Orthorhombic NiRhAl3 from first principles

This crystal was built from Co2Al3 (I4/mmm) by replacing Co by Ni, then replacing 50% of the Ni by Rh in an ordered pattern.

Our DFT code relaxed the cell in r2SCAN, with our DFT code's soft PAW datasets, plane waves to 500 eV, Gaussian smearing of 0.1 eV. A copy was also relaxed with the hybrid HSE06 (our DFT code), PBEsol (our DFT code) and the machine-learned potential MACE-MPA-0.

Computing times, on virtual CPUs of a shared AMD EPYC server
Method | k-points | One run
r2SCAN (our DFT code) | 8×8×8 | 89 s on 1 CPU
r2SCAN (VASP) | 8×8×8 | not given
PBEsol (our DFT code) | 8×8×8 | 59 s on 1 CPU
TPSS (VASP) | 8×8×8 | not given
mBEEF (VASP) | 8×8×8 | not given
HSE06 (our DFT code) | 8×8×8 | 82 s on 8 CPUs
MACE-MPA-0 | n/a | under 1 s on 1 CPU
One run is the wall time to compute the 10-atom cell from scratch, at fixed geometry with those k-points, plus any analysis of its bands, orbitals and charges, which differs between methods.

The properties listed below are for a state with no moment on Ni. HSE06 tends to make a metal's bands too wide and its moments too large, so a GGA is often nearer to measurement. The density of states is a broadened average over interpolated bands, and can be 20% or more from the value at the Fermi level itself.

Property | r2SCAN | HSE06 | PBEsol | MACE-MPA-0
Formation energy (eV/atom) | −0.721 | −0.812 | −0.685 | −0.684
Volume per atom (Å³) | 13.16 | 13.15 | 13.14 | 13.37
Bulk modulus (GPa) | n/a | 164 | 163 | n/a
Density of states within 0.4 eV of E_F (states/eV per atom) | 0.35 | 0.26 | 0.37 | n/a
Shear modulus (GPa) | n/a | 49 | 49 | n/a
Debye temperature from elasticity (K) | n/a | 401 | 400 | n/a

It has no band gap in r2SCAN. It has none in HSE06 either.

At 0 K, r2SCAN finds no imaginary vibration at the zone centre, though MACE-MPA-0 finds almost no stiffness against one strain. Its r2SCAN energy of mixing from Ni2Al3 and Rh2Al3 in the I4/mmm structure is +14 meV/atom.

The crystal is orthorhombic (Cmcm). Its primitive cell in POSCAR format:
NiRhAl3
1.0
-3.0705 3.0705 0
-3.0693 -3.0693 0
1.5347 1.5347 6.9834
Al Rh Ni
6 2 2
Direct
0 0.0002 0.0004
0.5 0.4998 0.9996
0 0.1931 0.3861
0.5 0.6928 0.3856
0.5 0.3069 0.6139
0 0.8072 0.6144
0 0.3968 0.7935
0.5 0.1032 0.2065
0.5 0.8947 0.7895
0 0.6053 0.2105